Crystal record: TaTiMo2 (Cmmm)

TaTiMo2 was modelled from TaWMo2 (Cmmm) by replacing W by Ti.

We optimised the atoms and lattice with plane-wave r2SCAN, keeping the symmetry. For comparison we relaxed it with the hybrid HSE06.

Computing times, on virtual CPUs of a shared Intel Xeon server
Method | k-points | One run
r2SCAN | 15×15×4 | 3.3 min on 1 CPU
r2SCAN+D3(BJ)-ATM | 15×15×4 | 1.8 min on 1 CPU
HISS | 12×12×3 | 3.2 min on 2 CPUs
HSE06 | 12×12×3 | 2.1 min on 2 CPUs
One run is the wall time to compute the 4-atom cell from scratch, at fixed geometry with those k-points, plus any analysis of its bands, orbitals and charges, which differs between methods.

The plasma energy is the unscreened one, from the bands' slopes on the Fermi surface, which was sampled on a fine grid of its own, and not on the k-mesh. It is not the plasmon's energy, which is shifted by transitions between bands. Among metals that have been measured, Drude fits to optical data mostly come within 10% of such values for simple and noble metals. They are up to about 40% lower for transition metals and their compounds, and lower still for strongly correlated ones. The mean over directions is a root mean square. Spin-orbit coupling can matter with Ta: in tests on metals with 5d elements, it lowered the plasma energy by 5% typically and 17% at most. The resistivity is only the part that phonons cause in a perfect, ordered crystal, by the Boltzmann equation with harmonic phonons and no thermal expansion. In tests, half of 74 compounds measured 1.1 to 2 times r2SCAN's value, or 1.2 to 2.1 times PBEsol's, in part from their defects. A quarter measured more, carbides often several times as much, and a few about a third less than was computed. Spin-orbit coupling is left out, and can matter with Ta: in tests with Ta, W, Re, Ir and Pt, leaving it out put the resistivity 4 to 36% low. The mean over directions is the inverse of the mean conductivity, and is near a polycrystal's value. HSE06 tends to make a metal's bands too wide and its moments too large, so a GGA is often nearer to measurement.

The crystal is orthorhombic (Cmmm). Its primitive cell in POSCAR format:
TaTiMo2
1.0
1.6092 -2.3147 0
1.6092 2.3147 0
0 0 8.7432
Mo Ta Ti
2 1 1
Direct
0.5 0.5 0.2538
0.5 0.5 0.7462
0 0 0
0 0 0.5

Formation energy (eV/atom): r2SCAN gives −0.072, HSE06 gives −0.046
Volume per atom (Å³): r2SCAN gives 16.28, HSE06 gives 16.16
Resistivity from phonons at 300 K (mean over directions), in μΩ cm: r2SCAN gives 20.4
Drude plasma energy (mean over directions), in eV: r2SCAN gives 6.64

It has no band gap in r2SCAN, and the states at the Fermi level are mainly Ti d and Mo d. It has none in HISS or HSE06 either.

At 0 K, r2SCAN finds no imaginary vibration in a supercell of 200 atoms.